Cd2AlCr3S8 (R-3m)

This crystal was modelled from CdCr2S4 (Fd-3m) by replacing 25% of the Cr by Al in an ordered pattern.

How was it computed?
Structure relaxed by PBE in a DFT program. Relaxed separately: the machine-learned potential PET-OMat-S and r2SCAN+rVV10.

Computing times, on virtual CPUs of a shared Intel Xeon (Granite Rapids) server
Method | k-points | One run
PBE | 4×4×4 | 2.8 min on 1 CPU
r2SCAN+rVV10 | 4×4×4 | 2.3 min on 2 CPUs
PET-OMat-S | n/a | under 1 s on 1 CPU
One run is the wall time to compute the 14-atom cell from scratch, at fixed geometry with those k-points, plus any analysis of its bands, orbitals and charges, which differs between methods.

The formation energy's elemental references include the S8 molecule. Bulk Cd2AlCr3S8 was computed with parallel spins. At its relaxed geometry under PBE, the lower of two antiparallel starts ends within 15 meV per magnetic atom, so the true order is left open.

What does the calculation predict?
Property | Method and value
Band gap (eV) | PBE gives 0.77, r2SCAN+rVV10 gives 1.48
Formation energy (eV/atom) | PBE gives −0.787, PET-OMat-S gives −0.777
Spin moment per atom (μB) | PBE gives 0.64, r2SCAN+rVV10 gives 0.64
Volume per atom (Å³) | PBE gives 19.64, PET-OMat-S gives 19.67, r2SCAN+rVV10 gives 19.22

In PBE the valence edge is mainly Cr d and S p; the conduction edge is mainly Cr d and Cd s.

What is known of its stability?
At 0 K, PBE finds no imaginary vibration at the zone centre.

Where are the atoms?
The crystal is trigonal (R-3m). Its primitive cell in extended XYZ format, in Å:
14
Lattice="-3.657 -3.657 5.1718 -3.657 3.657 5.1718 -7.2833 0 0.0218" pbc="T T T"
S -5.243 0 3.728
S -10.947 2.056 6.321
S -8.901 0 9.222
S -10.947 -2.056 6.321
S -9.346 0 3.735
S -7.299 2.056 6.636
S -13.003 0 9.229
S -7.299 -2.056 6.636
Al -5.466 0 1.307
Cr -3.653 1.829 3.882
Cr -3.653 -1.829 3.882
Cr -1.825 0 1.296
Cd -10.962 0 7.764
Cd -7.285 0 5.193